Crystal record: ZrTaS2Se2 (Pm)

The starting structure is that of ZrSSe (P3m1), with half of the Zr replaced by Ta in one ordered arrangement.

Method
VASP relaxed the cell in r2SCAN+D3(BJ), with PBE PAW potentials (S, Se, Zr_sv, Ta_pv), a 450 eV cutoff, Gaussian smearing of 0.1 eV. A copy was also relaxed with rev-vdW-DF2 (VASP).

Computing times, on virtual CPUs of a shared AMD EPYC server
Method | k-points | One run
r2SCAN+D3(BJ) (VASP) | 6×11×6 | not given
r2SCAN+D3(BJ) (GPAW) | 6×11×6 | 5.4 min on 8 CPUs
rev-vdW-DF2 (VASP) | 6×11×6 | not given
One run is the wall time to compute the 6-atom cell from scratch, at fixed geometry with those k-points, plus any analysis of its bands, orbitals and charges, which differs between methods.

The formation energy's elemental references include the S8 molecule. The density of states is a broadened average over interpolated bands, and can be 20% or more from the value at the Fermi level itself.

Properties
Property | Method and value
Formation energy (eV/atom) | r2SCAN+D3(BJ) gives −1.369, rev-vdW-DF2 gives −1.240
Volume per atom (Å³) | r2SCAN+D3(BJ) gives 22.17, rev-vdW-DF2 gives 21.86
Density of states at E_F (states/eV per atom) | r2SCAN+D3(BJ) gives 0.36, rev-vdW-DF2 gives 0.37

It has no band gap in r2SCAN+D3(BJ), and the states at the Fermi level are mainly Ta d and Zr d.

Structure
The crystal is monoclinic, Pm (No. 6), with a = 6.048 Å, b = 3.552 Å, c = 6.191 Å, β = 90.3°. Its sites are S 1b (0.247, 1/2, 0.846), 1a (0.254, 0, 0.320); Se 1a (0.737, 0, 0.674), 1b (0.739, 1/2, 0.160); Zr 1b (0.015, 1/2, 0.500); Ta 1a (0.008, 0, 0.000).